Relaxed structures: Ba2SrO3

In Ba2SrO3, one O atom in 12 (site 1 of 2) was replaced by N, S or Cl. All runs used one cell of 24 atoms, in which the atoms and the lattice relaxed.

Ba2SrO3 (Fddd), relaxed in PBEsol:
{"group": "Fddd", "origin": 2, "cell": {"a": 7.601, "b": 10.736, "c": 22.768}, "sites": [["Ba", "16g", 0.125, 0.125, 0.373], ["Ba", "16g", 0.125, 0.125, 0.5406], ["O", "16e", 0.1116, 0.375, 0.375], ["O", "32h", 0.1189, 0.3691, 0.2115], ["Sr", "16g", 0.125, 0.125, 0.0422]]}

N substituting for O (site 1 of 2) in Ba2SrO3 (Fddd), 1 in 12, spin-polarized, relaxed in r2SCAN:
24
Lattice="3.8661 5.3698 0.0007 -3.8661 5.3698 0.0007 3.8661 0.0015 11.5825" pbc="T T T"
Ba 1.928 2.685 0.044
O -2.031 5.37 0.001
O 2.043 5.37 0.001
Sr 3.864 5.385 1.908
O 0.055 2.619 1.985
Ba -0.002 5.347 1.956
O -0.068 8.126 1.975
Sr 1.968 2.686 3.819
O 1.996 5.303 3.776
O -1.974 5.44 3.781
Ba 1.89 8.052 3.784
Ba 3.861 5.386 5.735
N 0.093 2.686 5.792
O 3.79 2.686 5.792
Ba -0.005 5.355 5.849
Sr 1.968 2.686 7.764
O 1.892 5.302 7.803
O 5.862 5.438 7.808
Ba 1.89 8.059 7.801
O 3.798 2.615 9.609
Ba 3.865 5.394 9.628
O 3.921 8.122 9.599
Sr -0.002 5.356 9.676
Ba 1.928 2.686 11.539

N substituting for O (site 1 of 2) in Ba2SrO3 (Fddd), 1 in 12, spin-polarized, relaxed in PBEsol:
24
Lattice="3.8319 5.31 0.0005 -3.8319 5.31 0.0005 3.8319 0.0012 11.4814" pbc="T T T"
Ba 1.908 2.656 0.043
O -2.008 5.31 0.001
O 2.026 5.31 0.001
Ba -0.002 5.289 1.938
Sr 3.83 5.323 1.891
O 0.054 2.593 1.968
O -0.071 8.032 1.956
O 1.978 5.247 3.747
Sr 1.948 2.656 3.787
O -1.954 5.374 3.75
Ba 1.877 7.961 3.753
N 0.083 2.656 5.741
O 3.758 2.656 5.741
Ba 3.83 5.341 5.686
Ba -0.002 5.28 5.797
Sr 1.948 2.655 7.695
O 1.878 5.247 7.732
O 5.81 5.374 7.736
Ba 1.877 7.97 7.73
O 3.761 2.589 9.527
Ba 3.83 5.332 9.544
O 3.886 8.028 9.515
Sr -0.002 5.298 9.591
Ba 1.908 2.655 11.439

S substituting for O (site 1 of 2) in Ba2SrO3 (Fddd), 1 in 12, relaxed in r2SCAN:
24
Lattice="3.8965 5.3745 0.0189 -3.8965 5.3745 0.0189 3.8965 0.0401 12.0242" pbc="T T T"
O -1.992 5.374 0.019
O 2.114 5.374 0.019
Ba -1.914 2.685 0.071
Sr 3.92 5.382 1.945
O 0.093 2.617 1.968
Ba 0.033 5.356 2.001
O -0.015 8.117 2.023
Sr 1.917 2.655 3.58
O 2.082 5.28 3.698
O -1.938 5.447 3.773
Ba 1.872 8.088 3.913
Ba 3.29 5.085 5.948
S 0.378 2.707 6.022
O 0.303 8.082 6.04
Ba -0.606 5.704 6.114
Ba 1.872 8.075 8.168
O 1.959 5.342 8.289
O 5.978 5.509 8.364
Sr 1.917 2.759 8.463
O 3.882 2.672 10.039
Sr 0.023 5.407 10.117
Ba 3.929 5.433 10.061
O 3.989 8.172 10.094
Ba 1.983 8.104 11.991

S substituting for O (site 1 of 2) in Ba2SrO3 (Fddd), 1 in 12, relaxed in PBEsol:
24
Lattice="3.8616 5.3191 0.0185 -3.8616 5.3191 0.0185 3.8616 0.0391 11.9153" pbc="T T T"
O -1.946 5.319 0.018
O 2.115 5.319 0.018
Ba 1.952 7.974 0.094
O 0.096 2.593 1.946
Sr 3.879 5.326 1.929
Ba 0.023 5.302 1.983
O -0.011 8.032 2.006
Sr 1.895 2.631 3.549
O 2.067 5.232 3.666
O -1.911 5.385 3.743
Ba 1.849 8.003 3.885
Ba 3.255 5.035 5.899
S 0.372 2.679 5.967
O 0.305 7.998 5.985
Ba -0.607 5.642 6.053
Ba 1.849 7.993 8.086
O 1.95 5.292 8.21
O 5.929 5.445 8.286
Sr 1.895 2.727 8.385
O 3.851 2.645 9.947
Sr 0.017 5.351 10.023
Ba 3.885 5.376 9.969
O 3.957 8.085 10.006
Ba 1.952 8.022 11.877

Cl substituting for O (site 1 of 2) in Ba2SrO3 (Fddd), 1 in 12, relaxed in r2SCAN:
24
Lattice="3.8656 5.4906 0.0089 -3.8656 5.4906 0.0089 3.8656 0.019 11.667" pbc="T T T"
O -2.042 5.491 0.009
O 2.055 5.491 0.009
Ba -1.924 8.235 0.024
Ba 0.011 5.434 1.95
Sr 3.875 5.525 1.906
O 0.07 2.665 2.021
O -0.047 8.312 1.979
Sr 2.016 2.727 3.638
Ba 1.845 8.227 3.703
O 2.003 5.386 3.764
O -1.979 5.572 3.796
Cl 0.175 2.755 5.838
O 3.765 2.755 5.838
Ba 3.75 5.252 5.767
Ba -0.115 5.749 5.918
O 1.887 5.428 7.889
O 5.868 5.614 7.921
Sr 2.016 2.782 8.038
Ba 1.845 8.264 7.991
O 3.819 2.689 9.706
Ba 3.877 5.566 9.735
O 3.935 8.335 9.664
Sr 0.009 5.475 9.779
Ba 1.941 2.765 11.661

Cl substituting for O (site 1 of 2) in Ba2SrO3 (Fddd), 1 in 12, relaxed in PBEsol:
24
Lattice="3.8275 5.4371 0.0088 -3.8275 5.4371 0.0088 3.8275 0.0186 11.5545" pbc="T T T"
O -2.017 5.437 0.009
O 2.029 5.437 0.009
Ba -1.906 8.155 0.021
Ba 0.01 5.382 1.931
Sr 3.835 5.47 1.889
O 0.069 2.643 2.001
O -0.046 8.227 1.957
Sr 1.994 2.702 3.604
O 1.982 5.336 3.732
Ba 1.827 8.148 3.672
O -1.957 5.511 3.768
Ba 3.708 5.206 5.712
Cl 0.172 2.728 5.782
O 3.749 2.728 5.782
Ba -0.119 5.687 5.86
O 1.87 5.382 7.804
O 5.81 5.557 7.84
Ba 1.827 8.182 7.909
Sr 1.994 2.753 7.959
O 3.782 2.666 9.615
Ba 3.838 5.511 9.641
O 3.896 8.25 9.571
Sr 0.008 5.423 9.683
Ba 1.922 2.738 11.551
